Relaxed structures: K2MnTe2

The amount of Sb in K2MnTe2 was varied, by putting it in place of one Te atom in cells of 20 and 10 atoms. In each cell the atoms and the lattice relaxed.

K2MnTe2 (Ibam), spin-polarized, relaxed in PBE (GPAW):
{"group": "Ibam", "cell": {"a": 7.482, "b": 14.284, "c": 6.995}, "sites": [["K", "8j", 0.1775, 0.3573, 0.5], ["Mn", "4a", 0, 0, 0.25], ["Te", "8j", 0.1972, 0.1073, 0.5]]}

Sb substituting for Te in K2MnTe2 (Ibam), 12.5% Sb, spin-polarized, relaxed in PBE (GPAW):
20
Lattice="3.6802 7.1561 3.5103 3.7715 -7.19 3.4818 7.4328 -0.0616 -6.9719" pbc="T T T"
Mn 7.431 -0.057 -5.228
Te 9.716 -5.735 -3.497
K 9.817 -2.141 -3.478
Te 5.976 -1.559 -3.461
Te 8.898 1.466 -3.483
Mn 7.493 -0.078 -1.696
K 8.831 -5.2 0.012
K 12.493 -2.165 0.027
K 5.015 -2.054 0.006
Sb 8.868 -1.588 0.023
Te 6.006 1.503 0.01
K 2.405 2.046 -0.013
K 9.822 2.044 0.024
K 6.07 5.09 0.022
Mn 7.494 -0.065 1.726
Te 5.996 -1.56 3.477
Te 8.882 1.516 3.505
K 5.059 2.01 3.482
Te 5.129 5.608 3.507
Mn 7.441 -0.036 5.239

Sb substituting for Te in K2MnTe2 (Ibam), 25% Sb, spin-polarized, relaxed in PBE (GPAW):
10
Lattice="0 0 6.9304 7.4401 -0.0971 0 3.627 7.1487 3.4652" pbc="T T T"
Te 1.431 1.515 3.465
K 5.064 1.957 3.465
K 8.643 5.006 3.465
Sb 5.036 5.584 3.465
Mn 3.66 7.131 5.147
Te 5.982 1.459 6.93
K 2.398 2.089 6.93
K 6.008 5.068 6.93
Te 9.64 5.563 6.93
Mn 3.66 7.131 8.713
